Relaxed structures: CrTiCN

Shear strain was applied to CrTiCN between [010] and [001]. The strain is the decrease of the right angle between them, in hundredths of a radian. Indices refer to the conventional cell of the ordered crystal (Pmmm). Only the atoms relaxed in the strained cells.

CrTiCN (Pmmm), spin-polarized, relaxed in PBEsol (GPAW):
{"group": "Pmmm", "cell": {"a": 2.941, "b": 3.007, "c": 4.13}, "sites": [["C", "1f", 0.5, 0.5, 0], ["Cr", "1h", 0.5, 0.5, 0.5], ["N", "1c", 0, 0, 0.5], ["Ti", "1a", 0, 0, 0]]}

CrTiCN (Pmmm), +1.5% shear strain between [010] and [001], spin-polarized, relaxed in PBEsol (GPAW):
{"group": "P2/m", "cell": {"a": 3.007, "b": 2.941, "c": 4.13, "beta": 90.86}, "sites": [["C", "1e", 0.5, 0.5, 0], ["Cr", "1h", 0.5, 0.5, 0.5], ["N", "1c", 0, 0, 0.5], ["Ti", "1a", 0, 0, 0]]}

CrTiCN (Pmmm), +3% shear strain between [010] and [001], spin-polarized, relaxed in PBEsol (GPAW):
{"group": "P2/m", "cell": {"a": 3.008, "b": 2.941, "c": 4.13, "beta": 91.72}, "sites": [["C", "1e", 0.5, 0.5, 0], ["Cr", "1h", 0.5, 0.5, 0.5], ["N", "1c", 0, 0, 0.5], ["Ti", "1a", 0, 0, 0]]}

CrTiCN (Pmmm), +4.5% shear strain between [010] and [001], spin-polarized, relaxed in PBEsol (GPAW):
{"group": "P2/m", "cell": {"a": 3.008, "b": 2.941, "c": 4.131, "beta": 92.58}, "sites": [["C", "1e", 0.5, 0.5, 0], ["Cr", "1h", 0.5, 0.5, 0.5], ["N", "1c", 0, 0, 0.5], ["Ti", "1a", 0, 0, 0]]}
